Relaxed structures: Ti6TaSiC4

In Ti6TaSiC4, one Ta atom in 4 was replaced by Sc or Nb. All runs used one cell of 48 atoms, in which the atoms and the lattice relaxed.

Ti6TaSiC4 (P-6m2), relaxed in PBEsol:
{"group": "P-6m2", "cell": {"a": 3.02, "c": 18.521}, "sites": [["C", "2h", "1/3", "2/3", 0.1697], ["C", "2i", "2/3", "1/3", 0.3076], ["Si", "1a", 0, 0, 0], ["Ta", "1b", 0, 0, 0.5], ["Ti", "2g", 0, 0, 0.2385], ["Ti", "2h", "1/3", "2/3", 0.3679], ["Ti", "2i", "2/3", "1/3", 0.1098]]}

Ti6TaSiC4 (P-6m2), relaxed in r2SCAN+SOC:
{"group": "P-6m2", "cell": {"a": 3.044, "c": 18.653}, "sites": [["C", "2h", "1/3", "2/3", 0.169], ["C", "2i", "2/3", "1/3", 0.3071], ["Si", "1a", 0, 0, 0], ["Ta", "1b", 0, 0, 0.5], ["Ti", "2g", 0, 0, 0.2381], ["Ti", "2h", "1/3", "2/3", 0.3675], ["Ti", "2i", "2/3", "1/3", 0.1094]]}

Ti6TaSiC4 (P-6m2), relaxed in HSE06:
{"group": "P-6m2", "cell": {"a": 3.029, "c": 18.603}, "sites": [["C", "2h", "1/3", "2/3", 0.1686], ["C", "2i", "2/3", "1/3", 0.3063], ["Si", "1a", 0, 0, 0], ["Ta", "1b", 0, 0, 0.5], ["Ti", "2g", 0, 0, 0.2376], ["Ti", "2h", "1/3", "2/3", 0.3663], ["Ti", "2i", "2/3", "1/3", 0.1093]]}

Ti6TaSiC4 (P-6m2), relaxed in HSE03:
{"group": "P-6m2", "cell": {"a": 3.031, "c": 18.616}, "sites": [["C", "2h", "1/3", "2/3", 0.3064], ["C", "2i", "2/3", "1/3", 0.1687], ["Si", "1a", 0, 0, 0], ["Ta", "1b", 0, 0, 0.5], ["Ti", "2g", 0, 0, 0.2376], ["Ti", "2h", "1/3", "2/3", 0.1093], ["Ti", "2i", "2/3", "1/3", 0.3664]]}

Sc substituting for Ta in Ti6TaSiC4 (P-6m2), 1 in 4, relaxed in r2SCAN:
{"group": "P-6m2", "cell": {"a": 6.115, "c": 18.664}, "sites": [["C", "2h", "1/3", "2/3", 0.3057], ["C", "2i", "2/3", "1/3", 0.1683], ["C", "6n", 0.1666, 0.3333, 0.1684], ["C", "6n", 0.334, 0.167, 0.3065], ["Sc", "1b", 0, 0, 0.5], ["Si", "1a", 0, 0, 0], ["Si", "3j", 0.0001, 0.5001, 0], ["Ta", "3k", 0.0225, 0.5113, 0.5], ["Ti", "2g", 0, 0, 0.2377], ["Ti", "2h", "1/3", "2/3", 0.1092], ["Ti", "2i", "2/3", "1/3", 0.3671], ["Ti", "6n", 0.1683, 0.3367, 0.3658], ["Ti", "6n", 0.3332, 0.1666, 0.1091], ["Ti", "6n", 0.5005, 0.001, 0.2374]]}

Sc substituting for Ta in Ti6TaSiC4 (P-6m2), 1 in 4, relaxed in PBEsol:
{"group": "P-6m2", "cell": {"a": 6.064, "c": 18.528}, "sites": [["C", "2h", "1/3", "2/3", 0.3062], ["C", "2i", "2/3", "1/3", 0.169], ["C", "6n", 0.1666, 0.3333, 0.1693], ["C", "6n", 0.334, 0.167, 0.3072], ["Sc", "1b", 0, 0, 0.5], ["Si", "1a", 0, 0, 0], ["Si", "3j", 0.0004, 0.5002, 0], ["Ta", "3k", 0.0214, 0.5107, 0.5], ["Ti", "2g", 0, 0, 0.2381], ["Ti", "2h", "1/3", "2/3", 0.1097], ["Ti", "2i", "2/3", "1/3", 0.3677], ["Ti", "6n", 0.1683, 0.3366, 0.3664], ["Ti", "6n", 0.3332, 0.1666, 0.1096], ["Ti", "6n", 0.5005, 0.001, 0.2378]]}

Sc substituting for Ta in Ti6TaSiC4 (P-6m2), 1 in 4, relaxed in r2SCAN+SOC:
{"group": "P-6m2", "cell": {"a": 6.114, "c": 18.661}, "sites": [["C", "2h", "1/3", "2/3", 0.3057], ["C", "2i", "2/3", "1/3", 0.1683], ["C", "6n", 0.1666, 0.3333, 0.1685], ["C", "6n", 0.334, 0.167, 0.3066], ["Sc", "1b", 0, 0, 0.5], ["Si", "1a", 0, 0, 0], ["Si", "3j", 0.0001, 0.5001, 0], ["Ta", "3k", 0.0215, 0.5107, 0.5], ["Ti", "2g", 0, 0, 0.2377], ["Ti", "2h", "1/3", "2/3", 0.1092], ["Ti", "2i", "2/3", "1/3", 0.3672], ["Ti", "6n", 0.1684, 0.3368, 0.3659], ["Ti", "6n", 0.3332, 0.1666, 0.1092], ["Ti", "6n", 0.5005, 0.0011, 0.2374]]}

Sc substituting for Ta in Ti6TaSiC4 (P-6m2), 1 in 4, relaxed in HSE06:
{"group": "P-6m2", "cell": {"a": 6.085, "c": 18.595}, "sites": [["C", "2h", "1/3", "2/3", 0.3052], ["C", "2i", "2/3", "1/3", 0.168], ["C", "6n", 0.1666, 0.3333, 0.1681], ["C", "6n", 0.334, 0.167, 0.3059], ["Sc", "1b", 0, 0, 0.5], ["Si", "1a", 0, 0, 0], ["Si", "3j", 0.5002, 0.0005, 0], ["Ta", "3k", 0.0224, 0.5112, 0.5], ["Ti", "2g", 0, 0, 0.2373], ["Ti", "2h", "1/3", "2/3", 0.1092], ["Ti", "2i", "2/3", "1/3", 0.3662], ["Ti", "6n", 0.1684, 0.3367, 0.3651], ["Ti", "6n", 0.3333, 0.1667, 0.1091], ["Ti", "6n", 0.5006, 0.0011, 0.237]]}

Sc substituting for Ta in Ti6TaSiC4 (P-6m2), 1 in 4, relaxed in HSE03:
{"group": "P-6m2", "cell": {"a": 6.088, "c": 18.613}, "sites": [["C", "2h", "1/3", "2/3", 0.3052], ["C", "2i", "2/3", "1/3", 0.1681], ["C", "6n", 0.1666, 0.3333, 0.1682], ["C", "6n", 0.334, 0.167, 0.3059], ["Sc", "1b", 0, 0, 0.5], ["Si", "1a", 0, 0, 0], ["Si", "3j", 0.5001, 0.0003, 0], ["Ta", "3k", 0.0223, 0.5111, 0.5], ["Ti", "2g", 0, 0, 0.2373], ["Ti", "2h", "1/3", "2/3", 0.1092], ["Ti", "2i", "2/3", "1/3", 0.3662], ["Ti", "6n", 0.1684, 0.3367, 0.365], ["Ti", "6n", 0.3333, 0.1666, 0.1092], ["Ti", "6n", 0.5005, 0.0011, 0.237]]}

Nb substituting for Ta in Ti6TaSiC4 (P-6m2), 1 in 4, relaxed in r2SCAN:
{"group": "P-6m2", "cell": {"a": 6.09, "c": 18.664}, "sites": [["C", "2h", "1/3", "2/3", 0.3068], ["C", "2i", "2/3", "1/3", 0.1689], ["C", "6n", 0.1667, 0.3333, 0.1689], ["C", "6n", 0.333, 0.1665, 0.307], ["Nb", "1b", 0, 0, 0.5], ["Si", "1a", 0, 0, 0], ["Si", "3j", 0.0004, 0.5002, 0], ["Ta", "3k", 0.501, 0.002, 0.5], ["Ti", "2g", 0, 0, 0.238], ["Ti", "2h", "1/3", "2/3", 0.1093], ["Ti", "2i", "2/3", "1/3", 0.3673], ["Ti", "6n", 0.1672, 0.3344, 0.367], ["Ti", "6n", 0.3333, 0.1667, 0.1093], ["Ti", "6n", 0.5001, 0.0002, 0.2379]]}

Nb substituting for Ta in Ti6TaSiC4 (P-6m2), 1 in 4, relaxed in PBEsol:
{"group": "P-6m2", "cell": {"a": 6.041, "c": 18.521}, "sites": [["C", "2h", "1/3", "2/3", 0.3074], ["C", "2i", "2/3", "1/3", 0.1698], ["C", "6n", 0.1667, 0.3333, 0.1697], ["C", "6n", 0.3331, 0.1666, 0.3077], ["Nb", "1b", 0, 0, 0.5], ["Si", "1a", 0, 0, 0], ["Si", "3j", 0.0002, 0.5001, 0], ["Ta", "3k", 0.5005, 0.001, 0.5], ["Ti", "2g", 0, 0, 0.2385], ["Ti", "2h", "1/3", "2/3", 0.1098], ["Ti", "2i", "2/3", "1/3", 0.368], ["Ti", "6n", 0.1671, 0.3342, 0.3678], ["Ti", "6n", 0.3333, 0.1667, 0.1098], ["Ti", "6n", 0.5001, 0.0001, 0.2384]]}

Nb substituting for Ta in Ti6TaSiC4 (P-6m2), 1 in 4, relaxed in r2SCAN+SOC:
{"group": "P-6m2", "cell": {"a": 6.09, "c": 18.66}, "sites": [["C", "2h", "1/3", "2/3", 0.3068], ["C", "2i", "2/3", "1/3", 0.1689], ["C", "6n", 0.1667, 0.3333, 0.1689], ["C", "6n", 0.3331, 0.1665, 0.3071], ["Nb", "1b", 0, 0, 0.5], ["Si", "1a", 0, 0, 0], ["Si", "3j", 0.0004, 0.5002, 0], ["Ta", "3k", 0.5007, 0.0014, 0.5], ["Ti", "2g", 0, 0, 0.2381], ["Ti", "2h", "1/3", "2/3", 0.1093], ["Ti", "2i", "2/3", "1/3", 0.3675], ["Ti", "6n", 0.1672, 0.3345, 0.3671], ["Ti", "6n", 0.3333, 0.1667, 0.1093], ["Ti", "6n", 0.5001, 0.0002, 0.2379]]}

Nb substituting for Ta in Ti6TaSiC4 (P-6m2), 1 in 4, relaxed in HSE06:
{"group": "P-6m2", "cell": {"a": 6.059, "c": 18.612}, "sites": [["C", "2h", "1/3", "2/3", 0.306], ["C", "2i", "2/3", "1/3", 0.1685], ["C", "6n", 0.1667, 0.3334, 0.1685], ["C", "6n", 0.3329, 0.1665, 0.3063], ["Nb", "1b", 0, 0, 0.5], ["Si", "1a", 0, 0, 0], ["Si", "3j", 0.0005, 0.5002, 0], ["Ta", "3k", 0.5023, 0.0046, 0.5], ["Ti", "2g", 0, 0, 0.2376], ["Ti", "2h", "1/3", "2/3", 0.1093], ["Ti", "2i", "2/3", "1/3", 0.3663], ["Ti", "6n", 0.1673, 0.3345, 0.3661], ["Ti", "6n", 0.3333, 0.1667, 0.1092], ["Ti", "6n", 0.5001, 0.0002, 0.2374]]}

Nb substituting for Ta in Ti6TaSiC4 (P-6m2), 1 in 4, relaxed in HSE03:
{"group": "P-6m2", "cell": {"a": 6.062, "c": 18.624}, "sites": [["C", "2h", "1/3", "2/3", 0.3061], ["C", "2i", "2/3", "1/3", 0.1686], ["C", "6n", 0.1667, 0.3334, 0.1686], ["C", "6n", 0.333, 0.1665, 0.3064], ["Nb", "1b", 0, 0, 0.5], ["Si", "1a", 0, 0, 0], ["Si", "3j", 0.0004, 0.5002, 0], ["Ta", "3k", 0.502, 0.004, 0.5], ["Ti", "2g", 0, 0, 0.2376], ["Ti", "2h", "1/3", "2/3", 0.1093], ["Ti", "2i", "2/3", "1/3", 0.3663], ["Ti", "6n", 0.1672, 0.3345, 0.3661], ["Ti", "6n", 0.3333, 0.1667, 0.1093], ["Ti", "6n", 0.5001, 0.0001, 0.2374]]}
